Relaxed structures: TiPtSi

Films of TiPtSi with (010) faces were cut to different thicknesses. Each has the bulk's composition, and bare surfaces. The in-plane lattice was held at the bulk's, and all atoms relaxed.

The (010) surface of TiPtSi (Pnma), 3.8 Å film, relaxed in PBEsol:
12
Lattice="7.3271 0 0 0 6.2995 0 0 0 14.8892" pbc="T T F"
Si 4.494 1.455 6.224
Si 6.496 4.605 6.224
Pt 6.839 2.147 6.633
Pt 4.152 5.297 6.633
Ti 2.418 3.005 6.865
Ti 1.246 6.154 6.865
Ti 6.082 0.145 8.024
Ti 4.909 3.295 8.024
Pt 3.175 1.003 8.256
Pt 0.488 4.152 8.256
Si 0.831 1.695 8.665
Si 2.833 4.845 8.665

The (010) surface of TiPtSi (Pnma), 5.7 Å film, relaxed in PBEsol:
18
Lattice="7.3271 0 0 0 6.2995 0 0 0 16.7784" pbc="T T F"
Si 4.619 1.464 6.339
Si 6.372 4.614 6.339
Pt 6.872 2.225 6.56
Pt 4.118 5.375 6.56
Ti 2.531 2.973 6.711
Ti 1.132 6.122 6.711
Ti 5.993 0.105 8.389
Pt 3.182 1.026 8.389
Si 0.868 1.719 8.389
Ti 4.997 3.255 8.389
Pt 0.482 4.175 8.389
Si 2.795 4.869 8.389
Ti 2.531 2.973 10.068
Ti 1.132 6.122 10.068
Pt 6.872 2.225 10.219
Pt 4.118 5.375 10.219
Si 4.619 1.464 10.44
Si 6.372 4.614 10.44

The (010) surface of TiPtSi (Pnma), 7.6 Å film, relaxed in PBEsol:
24
Lattice="7.3271 0 0 0 6.2995 0 0 0 18.6677" pbc="T T F"
Si 4.675 1.445 6.329
Si 6.316 4.595 6.329
Pt 6.918 2.238 6.557
Pt 4.073 5.388 6.557
Ti 2.581 2.924 6.699
Ti 1.083 6.074 6.699
Ti 6.032 0.128 8.327
Ti 4.958 3.278 8.327
Pt 3.16 0.991 8.404
Si 0.884 1.671 8.42
Pt 0.504 4.141 8.404
Si 2.78 4.821 8.42
Si 4.547 1.479 10.247
Si 6.444 4.629 10.247
Pt 6.823 2.158 10.263
Ti 2.369 3.022 10.34
Pt 4.167 5.308 10.263
Ti 1.295 6.172 10.34
Ti 6.244 0.226 11.968
Ti 4.746 3.376 11.968
Pt 3.254 0.912 12.111
Pt 0.409 4.061 12.111
Si 1.011 1.705 12.339
Si 2.653 4.854 12.339

The (010) surface of TiPtSi (Pnma), 9.4 Å film, relaxed in PBEsol:
30
Lattice="7.3271 0 0 0 6.2995 0 0 0 20.5569" pbc="T T F"
Si 4.678 1.456 6.315
Si 6.313 4.605 6.315
Pt 6.92 2.25 6.552
Pt 4.07 5.4 6.552
Ti 2.57 2.906 6.708
Ti 1.094 6.055 6.708
Ti 6.031 0.149 8.316
Ti 4.96 3.299 8.316
Pt 3.183 1.004 8.398
Si 0.881 1.674 8.409
Pt 0.481 4.154 8.398
Si 2.782 4.823 8.409
Si 4.562 1.528 10.278
Pt 6.826 2.203 10.278
Ti 2.37 3.014 10.278
Si 6.428 4.678 10.278
Pt 4.165 5.353 10.278
Ti 1.293 6.164 10.278
Si 0.881 1.674 12.148
Si 2.782 4.823 12.148
Ti 6.031 0.149 12.241
Pt 3.183 1.004 12.159
Ti 4.96 3.299 12.241
Pt 0.481 4.154 12.159
Ti 2.57 2.906 13.849
Ti 1.094 6.055 13.849
Pt 6.92 2.25 14.005
Pt 4.07 5.4 14.005
Si 4.678 1.456 14.242
Si 6.313 4.605 14.242
